Mg6P2SbAs (C2/m)

Mg6P2SbAs was derived from Zn3PAs (Cmme; itself made from Zn3P2 by substitution) by replacing Zn by Mg, then replacing 50% of the As by Sb in an ordered pattern.

The geometry is from PBEsol (Quantum ESPRESSO, 40 Ry cutoff) under symmetry constraints. Single-point runs followed with r2SCAN (VASP). Values from the machine-learned potential PET-OMAD-S and PBE+D3(BJ) (VASP) follow a separate relaxation.

Computing times, on virtual CPUs of a shared server
Method | k-points | One run
PBEsol (Quantum ESPRESSO) | 5×5×5 | 2.5 min on 4 CPUs
PBE+D3(BJ) (VASP) | 5×5×5 | not given
r2SCAN (VASP) | 5×5×5 | not given
PET-OMAD-S | n/a | under 1 s on 1 CPU
One run is the wall time to compute the 10-atom cell from scratch, at fixed geometry with those k-points, plus any analysis of its bands, orbitals and charges, which differs between methods.

A machine-learned potential finds that this structure, once disturbed, distorts and gains at least 16 meV per atom. The density of states is a broadened average over interpolated bands, and can be 20% or more from the value at the Fermi level itself. The formation energy's elemental references include orthorhombic P.

The crystal is monoclinic (C2/m). Its primitive cell in extended XYZ format, in Å:
10
Lattice="-0.1289 -4.5086 -4.2097 -0.1289 4.5086 -4.2097 6.1624 0 0.1859" pbc="T T T"
P 0 0 0
P -0.129 0 -4.21
Mg 1.471 0.118 -2.186
Mg 1.342 -0.118 -6.396
Mg 4.434 -0.118 -6.047
Mg 4.563 0.118 -1.838
Mg 1.11 -2.254 -4.151
Mg 4.795 2.254 -4.082
Sb 3.017 -2.254 -2.012
As 3.017 2.254 -2.012

Property | PBEsol | PET-OMAD-S | r2SCAN | PBE+D3(BJ)
Formation energy (eV/atom) | −0.404 | −0.405 | n/a | −0.397
Volume per atom (Å³) | 23.37 | 23.35 | n/a | 22.86
Bulk modulus (GPa) | n/a | 50 | n/a | n/a
Density of states within 0.4 eV of E_F (states/eV per atom) | 0.12 | n/a | 0.07 | 0.13

It has no band gap in PBEsol.

At 0 K, PET-OMAD-S finds it unstable, with imaginary vibration at the zone centre (down to 75i cm⁻¹).